Relaxed structures: Ta2W3N5

Biaxial strain was applied to Ta2W3N5 in the (010) plane. Positive strain is tensile. Indices refer to the conventional cell of the ordered crystal (Cm). On the hexagonal axes of the simpler crystal in which Ta and W aren't told apart, (010) is of the type {11-20}. The atoms and the rest of the lattice relaxed, so that the only stress is the imposed one.

Ta2W3N5 (Cm), relaxed in PBEsol (VASP):
{"group": "Cm", "cell": {"a": 12.514, "b": 2.88, "c": 5.759, "beta": 96.44}, "sites": [["N", "2a", 0.0674, 0, 0.2671], ["N", "2a", 0.1665, 0.5, 0.6678], ["N", "2a", 0.2665, 0, 0.0678], ["N", "2a", 0.3663, 0.5, 0.4649], ["N", "2a", 0.4667, 0, 0.8658], ["Ta", "2a", 0.1009, 0, 0.9038], ["Ta", "2a", 0.4992, 0, 0.497], ["W", "2a", 0.2013, 0.5, 0.304], ["W", "2a", 0.2997, 0, 0.6996], ["W", "2a", 0.3987, 0.5, 0.0955]]}

Ta2W3N5 (Cm), -1.5% biaxial strain in the (010) plane, relaxed in r2SCAN (VASP):
{"group": "Cm", "cell": {"a": 12.393, "b": 2.925, "c": 5.7, "beta": 96.47}, "sites": [["N", "2a", 0.067, 0, 0.2677], ["N", "2a", 0.1663, 0.5, 0.6685], ["N", "2a", 0.2667, 0, 0.068], ["N", "2a", 0.3668, 0.5, 0.4657], ["N", "2a", 0.4671, 0, 0.866], ["Ta", "2a", 0.1007, 0, 0.903], ["Ta", "2a", 0.4991, 0, 0.4966], ["W", "2a", 0.2013, 0.5, 0.3034], ["W", "2a", 0.2997, 0, 0.6987], ["W", "2a", 0.3985, 0.5, 0.0957]]}

Ta2W3N5 (Cm), -1.5% biaxial strain in the (010) plane, relaxed in PBEsol (VASP):
{"group": "Cm", "cell": {"a": 12.326, "b": 2.911, "c": 5.673, "beta": 96.44}, "sites": [["N", "2a", 0.0671, 0, 0.2676], ["N", "2a", 0.1665, 0.5, 0.6682], ["N", "2a", 0.2669, 0, 0.0683], ["N", "2a", 0.3666, 0.5, 0.4659], ["N", "2a", 0.4669, 0, 0.8662], ["Ta", "2a", 0.1007, 0, 0.9027], ["Ta", "2a", 0.4991, 0, 0.4965], ["W", "2a", 0.2011, 0.5, 0.3031], ["W", "2a", 0.2997, 0, 0.6991], ["W", "2a", 0.3986, 0.5, 0.0957]]}

Ta2W3N5 (Cm), +1.5% biaxial strain in the (010) plane, relaxed in r2SCAN (VASP):
{"group": "Cm", "cell": {"a": 12.77, "b": 2.869, "c": 5.874, "beta": 96.47}, "sites": [["N", "2a", 0.068, 0, 0.2669], ["N", "2a", 0.1665, 0.5, 0.6682], ["N", "2a", 0.2657, 0, 0.0679], ["N", "2a", 0.3662, 0.5, 0.464], ["N", "2a", 0.4668, 0, 0.8655], ["Ta", "2a", 0.1012, 0, 0.9049], ["Ta", "2a", 0.4994, 0, 0.4973], ["W", "2a", 0.2014, 0.5, 0.3048], ["W", "2a", 0.2996, 0, 0.6995], ["W", "2a", 0.3985, 0.5, 0.0944]]}

Ta2W3N5 (Cm), +1.5% biaxial strain in the (010) plane, relaxed in PBEsol (VASP):
{"group": "Cm", "cell": {"a": 12.701, "b": 2.855, "c": 5.846, "beta": 96.44}, "sites": [["N", "2a", 0.068, 0, 0.2667], ["N", "2a", 0.1666, 0.5, 0.6677], ["N", "2a", 0.2661, 0, 0.0677], ["N", "2a", 0.3659, 0.5, 0.4644], ["N", "2a", 0.4665, 0, 0.8656], ["Ta", "2a", 0.1012, 0, 0.9046], ["Ta", "2a", 0.4994, 0, 0.4973], ["W", "2a", 0.2014, 0.5, 0.3045], ["W", "2a", 0.2996, 0, 0.6998], ["W", "2a", 0.3987, 0.5, 0.0949]]}

Ta2W3N5 (Cm), +3% biaxial strain in the (010) plane, relaxed in r2SCAN (VASP):
{"group": "Cm", "cell": {"a": 12.959, "b": 2.845, "c": 5.961, "beta": 96.47}, "sites": [["N", "2a", 0.0694, 0, 0.2668], ["N", "2a", 0.1669, 0.5, 0.6683], ["N", "2a", 0.265, 0, 0.0688], ["N", "2a", 0.3655, 0.5, 0.4641], ["N", "2a", 0.4667, 0, 0.8656], ["Ta", "2a", 0.1014, 0, 0.9055], ["Ta", "2a", 0.4995, 0, 0.4972], ["W", "2a", 0.2012, 0.5, 0.3048], ["W", "2a", 0.2997, 0, 0.7], ["W", "2a", 0.398, 0.5, 0.0923]]}

Ta2W3N5 (Cm), +3% biaxial strain in the (010) plane, relaxed in PBEsol (VASP):
{"group": "Cm", "cell": {"a": 12.889, "b": 2.831, "c": 5.932, "beta": 96.44}, "sites": [["N", "2a", 0.0692, 0, 0.2667], ["N", "2a", 0.167, 0.5, 0.6677], ["N", "2a", 0.2656, 0, 0.068], ["N", "2a", 0.3652, 0.5, 0.4647], ["N", "2a", 0.4663, 0, 0.8657], ["Ta", "2a", 0.1014, 0, 0.9053], ["Ta", "2a", 0.4994, 0, 0.4972], ["W", "2a", 0.2013, 0.5, 0.3046], ["W", "2a", 0.2996, 0, 0.7001], ["W", "2a", 0.3983, 0.5, 0.0933]]}

Ta2W3N5 (Cm), +3% biaxial strain in the (010) plane, other dimensions held, relaxed in r2SCAN (VASP):
{"group": "Cm", "cell": {"a": 12.959, "b": 2.895, "c": 5.961, "beta": 96.47}, "sites": [["N", "2a", 0.0332, 0.5, 0.1343], ["N", "2a", 0.1339, 0, 0.536], ["N", "2a", 0.2346, 0.5, 0.9317], ["N", "2a", 0.3334, 0, 0.3313], ["N", "2a", 0.4311, 0.5, 0.7327], ["Ta", "2a", 0.0006, 0.5, 0.503], ["Ta", "2a", 0.3987, 0.5, 0.0947], ["W", "2a", 0.102, 0, 0.9074], ["W", "2a", 0.2004, 0.5, 0.3009], ["W", "2a", 0.2986, 0, 0.6948]]}

Ta2W3N5 (Cm), +3% biaxial strain in the (010) plane, other dimensions held, relaxed in PBEsol (VASP):
{"group": "Cm", "cell": {"a": 12.889, "b": 2.88, "c": 5.932, "beta": 96.44}, "sites": [["N", "2a", 0.0688, 0, 0.2672], ["N", "2a", 0.1667, 0.5, 0.6681], ["N", "2a", 0.2659, 0, 0.0677], ["N", "2a", 0.3657, 0.5, 0.4647], ["N", "2a", 0.4664, 0, 0.8659], ["Ta", "2a", 0.1013, 0, 0.9051], ["Ta", "2a", 0.4993, 0, 0.497], ["W", "2a", 0.2015, 0.5, 0.305], ["W", "2a", 0.2995, 0, 0.6995], ["W", "2a", 0.3982, 0.5, 0.0932]]}
